Relaxed structures: Sr2Ir2InSi

In Sr2Ir2InSi, one Sr atom in 8 (9-fold site) was replaced by Ba or Hf. All runs used one cell of 24 atoms, in which the atoms and the lattice relaxed.

Sr2Ir2InSi (P4mm), relaxed in PBEsol (our DFT code):
{"group": "P4mm", "cell": {"a": 4.31, "c": 7.632}, "sites": [["In", "1a", 0, 0, 0.5131], ["Ir", "2c", 0, 0.5, 0.2988], ["Si", "1b", 0.5, 0.5, 0.1628], ["Sr", "1a", 0, 0, 0.9999], ["Sr", "1b", 0.5, 0.5, 0.6333]]}

Sr2Ir2InSi (P4mm), relaxed in BEEF-vdW (VASP):
{"group": "P4mm", "cell": {"a": 4.397, "c": 7.716}, "sites": [["In", "1a", 0, 0, 0.5146], ["Ir", "2c", 0, 0.5, 0.298], ["Si", "1b", 0.5, 0.5, 0.1634], ["Sr", "1a", 0, 0, 0.0014], ["Sr", "1b", 0.5, 0.5, 0.6313]]}

Sr2Ir2InSi (P4mm), relaxed in r2SCAN+SOC (our DFT code):
{"group": "P4mm", "cell": {"a": 4.344, "c": 7.736}, "sites": [["In", "1b", 0.5, 0.5, 0.5104], ["Ir", "2c", 0, 0.5, 0.299], ["Si", "1a", 0, 0, 0.1667], ["Sr", "1a", 0, 0, 0.6296], ["Sr", "1b", 0.5, 0.5, 0.002]]}

Sr2Ir2InSi (P4mm), relaxed in HSE06 (our DFT code):
{"group": "P4mm", "cell": {"a": 4.336, "c": 7.787}, "sites": [["In", "1b", 0.5, 0.5, 0.5064], ["Ir", "2c", 0, 0.5, 0.2982], ["Si", "1a", 0, 0, 0.1709], ["Sr", "1a", 0, 0, 0.6306], ["Sr", "1b", 0.5, 0.5, 0.0025]]}

Ba substituting for Sr (9-fold site) in Sr2Ir2InSi (P4mm), 1 in 8, relaxed in r2SCAN (our DFT code):
{"group": "I4mm", "cell": {"a": 8.712, "c": 15.586}, "sites": [["Ba", "2a", 0, 0, 0.4178], ["In", "8c", 0.2497, 0.2497, 0.9973], ["Ir", "8d", 0, 0.2494, 0.102], ["Ir", "8d", 0, 0.2511, 0.6008], ["Si", "2a", 0, 0, 0.1673], ["Si", "2a", 0, 0, 0.6643], ["Si", "4b", 0, 0.5, 0.1665], ["Sr", "2a", 0, 0, 0.9381], ["Sr", "4b", 0, 0.5, 0.4373], ["Sr", "8c", 0.2463, 0.2463, 0.7478]]}

Ba substituting for Sr (9-fold site) in Sr2Ir2InSi (P4mm), 1 in 8, relaxed in PBEsol (our DFT code):
{"group": "I4mm", "cell": {"a": 8.631, "c": 15.389}, "sites": [["Ba", "2a", 0, 0, 0.4178], ["In", "8c", 0.2496, 0.2496, 0.9954], ["Ir", "8d", 0, 0.2495, 0.1019], ["Ir", "8d", 0, 0.251, 0.6007], ["Si", "2a", 0, 0, 0.1693], ["Si", "2a", 0, 0, 0.6666], ["Si", "4b", 0, 0.5, 0.1686], ["Sr", "2a", 0, 0, 0.9363], ["Sr", "4b", 0, 0.5, 0.4354], ["Sr", "8c", 0.2467, 0.2467, 0.7491]]}

Ba substituting for Sr (9-fold site) in Sr2Ir2InSi (P4mm), 1 in 8, relaxed in BEEF-vdW (VASP):
{"group": "I4mm", "cell": {"a": 8.805, "c": 15.583}, "sites": [["Ba", "2a", 0, 0, 0.4172], ["In", "8c", 0.2497, 0.2497, 0.995], ["Ir", "8d", 0, 0.2494, 0.1024], ["Ir", "8d", 0, 0.2511, 0.6011], ["Si", "2a", 0, 0, 0.1691], ["Si", "2a", 0, 0, 0.666], ["Si", "4b", 0, 0.5, 0.1682], ["Sr", "2a", 0, 0, 0.9381], ["Sr", "4b", 0, 0.5, 0.4367], ["Sr", "8c", 0.2462, 0.2462, 0.7482]]}

Ba substituting for Sr (9-fold site) in Sr2Ir2InSi (P4mm), 1 in 8, relaxed in r2SCAN+SOC (our DFT code):
{"group": "I4mm", "cell": {"a": 8.702, "c": 15.613}, "sites": [["Ba", "2a", 0, 0, 0.4183], ["In", "8c", 0.2495, 0.2495, 0.9972], ["Ir", "8d", 0, 0.2494, 0.102], ["Ir", "8d", 0, 0.251, 0.6006], ["Si", "2a", 0, 0, 0.1675], ["Si", "2a", 0, 0, 0.6643], ["Si", "4b", 0, 0.5, 0.1666], ["Sr", "2a", 0, 0, 0.9382], ["Sr", "4b", 0, 0.5, 0.4375], ["Sr", "8c", 0.2463, 0.2463, 0.7478]]}

Ba substituting for Sr (9-fold site) in Sr2Ir2InSi (P4mm), 1 in 8, relaxed in HSE06 (our DFT code):
{"group": "I4mm", "cell": {"a": 8.685, "c": 15.715}, "sites": [["Ba", "2a", 0, 0, 0.4179], ["In", "8c", 0.2499, 0.2499, 0.4991], ["Ir", "8d", 0, 0.2493, 0.1022], ["Ir", "8d", 0, 0.2511, 0.6012], ["Si", "2a", 0, 0, 0.1652], ["Si", "2a", 0, 0, 0.6628], ["Si", "4b", 0, 0.5, 0.1644], ["Sr", "2a", 0, 0, 0.9381], ["Sr", "4b", 0, 0.5, 0.437], ["Sr", "8c", 0.246, 0.246, 0.7475]]}

Hf substituting for Sr (9-fold site) in Sr2Ir2InSi (P4mm), 1 in 8, relaxed in r2SCAN (our DFT code):
{"group": "I4mm", "cell": {"a": 8.615, "c": 15.383}, "sites": [["Hf", "2a", 0, 0, 0.4905], ["In", "8c", 0.2468, 0.2468, 0.4885], ["Ir", "8d", 0, 0.2476, 0.6007], ["Ir", "8d", 0, 0.2542, 0.0954], ["Si", "2a", 0, 0, 0.1548], ["Si", "2a", 0, 0, 0.6809], ["Si", "4b", 0, 0.5, 0.1697], ["Sr", "2a", 0, 0, 0.9253], ["Sr", "4b", 0, 0.5, 0.428], ["Sr", "8c", 0.2421, 0.2421, 0.2503]]}

Hf substituting for Sr (9-fold site) in Sr2Ir2InSi (P4mm), 1 in 8, relaxed in PBEsol (our DFT code):
{"group": "I4mm", "cell": {"a": 8.534, "c": 15.23}, "sites": [["Hf", "2a", 0, 0, 0.4885], ["In", "8c", 0.2471, 0.2471, 0.4872], ["Ir", "8d", 0, 0.2481, 0.6005], ["Ir", "8d", 0, 0.2552, 0.0956], ["Si", "2a", 0, 0, 0.1565], ["Si", "2a", 0, 0, 0.6815], ["Si", "4b", 0, 0.5, 0.1729], ["Sr", "2a", 0, 0, 0.9241], ["Sr", "4b", 0, 0.5, 0.426], ["Sr", "8c", 0.242, 0.242, 0.2512]]}

Hf substituting for Sr (9-fold site) in Sr2Ir2InSi (P4mm), 1 in 8, relaxed in BEEF-vdW (VASP):
{"group": "I4mm", "cell": {"a": 8.701, "c": 15.409}, "sites": [["Hf", "2a", 0, 0, 0.4918], ["In", "8c", 0.2465, 0.2465, 0.4861], ["Ir", "8d", 0, 0.2477, 0.6011], ["Ir", "8d", 0, 0.255, 0.0958], ["Si", "2a", 0, 0, 0.1558], ["Si", "2a", 0, 0, 0.6825], ["Si", "4b", 0, 0.5, 0.1723], ["Sr", "2a", 0, 0, 0.9244], ["Sr", "4b", 0, 0.5, 0.4272], ["Sr", "8c", 0.242, 0.242, 0.2502]]}

Hf substituting for Sr (9-fold site) in Sr2Ir2InSi (P4mm), 1 in 8, relaxed in r2SCAN+SOC (our DFT code):
{"group": "I4mm", "cell": {"a": 8.606, "c": 15.404}, "sites": [["Hf", "2a", 0, 0, 0.4905], ["In", "8c", 0.2466, 0.2466, 0.4883], ["Ir", "8d", 0, 0.2478, 0.6006], ["Ir", "8d", 0, 0.2542, 0.0954], ["Si", "2a", 0, 0, 0.1548], ["Si", "2a", 0, 0, 0.6808], ["Si", "4b", 0, 0.5, 0.17], ["Sr", "2a", 0, 0, 0.9257], ["Sr", "4b", 0, 0.5, 0.4281], ["Sr", "8c", 0.2423, 0.2423, 0.2504]]}

Hf substituting for Sr (9-fold site) in Sr2Ir2InSi (P4mm), 1 in 8, relaxed in HSE06 (our DFT code):
{"group": "I4mm", "cell": {"a": 8.593, "c": 15.487}, "sites": [["Hf", "2a", 0, 0, 0.4909], ["In", "8c", 0.2471, 0.2471, 0.4901], ["Ir", "8d", 0, 0.247, 0.601], ["Ir", "8d", 0, 0.2531, 0.0957], ["Si", "2a", 0, 0, 0.1541], ["Si", "2a", 0, 0, 0.6809], ["Si", "4b", 0, 0.5, 0.1668], ["Sr", "2a", 0, 0, 0.9241], ["Sr", "4b", 0, 0.5, 0.4281], ["Sr", "8c", 0.2432, 0.2432, 0.2499]]}
